Relaxed structures: CdMnTe2

Films of CdMnTe2 with (10-10) faces were cut to different thicknesses. Each has the bulk's composition, and bare surfaces. The in-plane lattice was held at the bulk's, and all atoms relaxed.

CdMnTe2 (P-3m1), spin-polarized, not the ground state, relaxed in PBE (VASP):
{"group": "P-3m1", "cell": {"a": 4.241, "c": 6.89}, "sites": [["Cd", "1b", 0, 0, 0.5], ["Mn", "1a", 0, 0, 0], ["Te", "2d", "1/3", "2/3", 0.2308]]}

The (10-10) surface of CdMnTe2 (P-3m1), 3.7 Å film, spin-polarized, not the ground state, relaxed in PBE (VASP):
4
Lattice="4.2407 0 0 0 6.8905 0 0 0 15.4484" pbc="T T F"
Te 0 1.538 6.701
Mn 2.12 0 7.724
Cd 2.12 3.445 7.724
Te 0 5.353 8.748

The (10-10) surface of CdMnTe2 (P-3m1), 7.3 Å film, spin-polarized, not the ground state, relaxed in PBE (VASP):
8
Lattice="4.2407 0 0 0 6.8905 0 0 0 19.1209" pbc="T T F"
Te 0 1.597 6.51
Mn 2.12 0.338 7.911
Cd 2.12 3.258 7.917
Te 0 5.341 8.63
Te 2.12 1.55 10.491
Cd 0 3.633 11.204
Mn 0 6.553 11.21
Te 2.12 5.294 12.611

The (10-10) surface of CdMnTe2 (P-3m1), 11.0 Å film, spin-polarized, not the ground state, relaxed in PBE (VASP):
12
Lattice="4.2407 0 0 0 6.8905 0 0 0 22.7934" pbc="T T F"
Te 0 1.524 6.456
Mn 2.12 0.201 7.848
Cd 2.12 3.262 7.75
Te 0 5.262 8.786
Te 2.12 1.58 10.311
Mn 0 0 11.397
Cd 0 3.445 11.397
Te 2.12 5.311 12.482
Te 0 1.628 14.007
Mn 2.12 6.689 14.946
Cd 2.12 3.628 15.043
Te 0 5.366 16.337

The (10-10) surface of CdMnTe2 (P-3m1), 14.7 Å film, spin-polarized, not the ground state, relaxed in PBE (VASP):
16
Lattice="4.2407 0 0 0 6.8905 0 0 0 26.466" pbc="T T F"
Te 0 1.6 6.443
Mn 2.12 0.309 7.848
Cd 2.12 3.32 7.773
Te 0 5.346 8.749
Te 2.12 1.609 10.333
Cd 0 3.584 11.274
Mn 0 6.834 11.405
Te 2.12 5.286 12.623
Te 0 1.605 13.843
Mn 2.12 0.057 15.061
Cd 2.12 3.307 15.192
Te 0 5.282 16.133
Te 2.12 1.545 17.717
Mn 0 6.581 18.618
Cd 0 3.57 18.693
Te 2.12 5.29 20.023
